Relaxed structures: ZrS2

Biaxial strain was applied to ZrS2 in the (0001) plane. Positive strain is tensile. The atoms and the rest of the lattice relaxed, so that the only stress is the imposed one.

ZrS2 (P-3m1), -0.75% biaxial strain in the (0001) plane, relaxed in PBE+D3(BJ) (VASP):
{"group": "P-3m1", "cell": {"a": 3.606, "c": 5.733}, "sites": [["S", "2d", "1/3", "2/3", 0.2571], ["Zr", "1a", 0, 0, 0]]}

ZrS2 (P-3m1), -2.25% biaxial strain in the (0001) plane, relaxed in PBE+D3(BJ) (VASP):
{"group": "P-3m1", "cell": {"a": 3.552, "c": 5.763}, "sites": [["S", "2d", "1/3", "2/3", 0.2602], ["Zr", "1a", 0, 0, 0]]}

ZrS2 (P-3m1), -2.25% biaxial strain in the (0001) plane, other dimensions held, relaxed in PBE+D3(BJ) (VASP):
{"group": "P-3m1", "cell": {"a": 3.552, "c": 5.717}, "sites": [["S", "2d", "1/3", "2/3", 0.2619], ["Zr", "1a", 0, 0, 0]]}
